Computed properties of CaHfB4C4 (P4/m)

This crystal was modelled from CaTiB4C4 (P4/m; itself made from YB2C2 by substitution) by replacing Ti by Hf.

How was it computed?
We optimised the atoms and lattice with plane-wave PBEsol in VASP, keeping the symmetry. For comparison we relaxed it with the machine-learned potential MACE-MPA-0.

Computing times, on virtual CPUs of a shared server
Method | k-points | One run
PBEsol (VASP) | 7×7×11 | 3.5 min on 1 CPU
MACE-MPA-0 | n/a | under 1 s on 1 CPU
One run is the wall time to compute the 10-atom cell from scratch, at fixed geometry with those k-points, plus any analysis of its bands, orbitals and charges, which differs between methods.

The density of states is a broadened average over interpolated bands, and can be 20% or more from the value at the Fermi level itself. The formation energy's elemental references include diamond-cubic C.

What does the calculation predict?
Method | Formation energy (eV/atom) | Volume per atom (Å³) | Bulk modulus (GPa) | Density of states at E_F (states/eV per atom)
PBEsol | −0.330 | 9.30 | n/a | 0.09
MACE-MPA-0 | −0.296 | 9.36 | 212 | n/a

It has no band gap in PBEsol.

What is known of its stability?
At 0 K, MACE-MPA-0 finds it unstable, with imaginary vibration at the zone centre (down to 47i cm⁻¹).

Where are the atoms?
The crystal is tetragonal (P4/m). Its primitive cell in extended XYZ format, in Å:
10
Lattice="5.3003 0 0 0 -5.3003 0 0 0 -3.3088" pbc="T T T"
B 0.709 -1.922 -1.654
B 4.591 -3.379 -1.654
B 3.379 -0.709 -1.654
B 1.922 -4.591 -1.654
C 1.761 -0.839 -1.654
C 3.539 -4.461 -1.654
C 4.461 -1.761 -1.654
C 0.839 -3.539 -1.654
Ca 2.65 -2.65 0
Hf 0 0 0